Crystal record: BePb4SSe4 (I4mm)

BePb4SSe4 was derived from MgPb4SSe4 (I4mm; itself made from PbSe by substitution) by replacing Mg by Be.

How was it computed?
VASP relaxed the cell in PBE, with PBE PAW potentials (Be, S, Se, Pb_d), a 450 eV cutoff, Gaussian smearing of 0.02 eV. A copy was also relaxed with the machine-learned potential PET-MAD-S 1.6.

Computing times, on virtual CPUs of a shared server
Method | k-points | One run
PBE (VASP) | 6×6×6 | 3.4 min on 1 CPU
PET-MAD-S 1.6 | n/a | under 1 s on 1 CPU
One run is the wall time to compute the 10-atom cell from scratch, at fixed geometry with those k-points, plus any analysis of its bands, orbitals and charges, which differs between methods.

A machine-learned potential finds that this structure, once disturbed, distorts and gains at least 101 meV per atom. Spin-orbit coupling is left out of the properties listed below, though the crystal holds Pb. The formation energy's elemental references include the S8 molecule. In PBE, the valence edge lies off the points of symmetry and was only roughly located, which at times puts the hole mass 10% or more off.

Where are the atoms?
Tetragonal, I4mm (No. 107), with a = 4.309 Å, c = 30.063 Å
Be 2a (0, 0, 0.2010)
S 2a (0, 0, 0.9041)
Se 2a (0, 0, 0.1269), 2a (0, 0, 0.7012), 2a (0, 0, 0.2755), 2a (0, 0, 0.4944)
Pb 2a (0, 0, 0.9960), 2a (0, 0, 0.6099), 2a (0, 0, 0.7924), 2a (0, 0, 0.3987)

What is known of its stability?
At 0 K, PET-MAD-S 1.6 finds it unstable, with imaginary vibration at the zone centre (down to 337i cm⁻¹).

What does the calculation predict?
Property | Method and value
Band gap (eV) | PBE gives 0.50
Formation energy (eV/atom) | PBE gives −0.414, PET-MAD-S 1.6 gives −0.544
Volume per atom (Å³) | PBE gives 27.91, PET-MAD-S 1.6 gives 27.78
Harmonic-mean hole mass (m_e) | PBE gives 0.46

In PBE the gap is indirect; the valence edge is mainly Se p; the conduction edge is mainly Pb p. mBJ in the program VASP has no result, as it failed a test of convergence.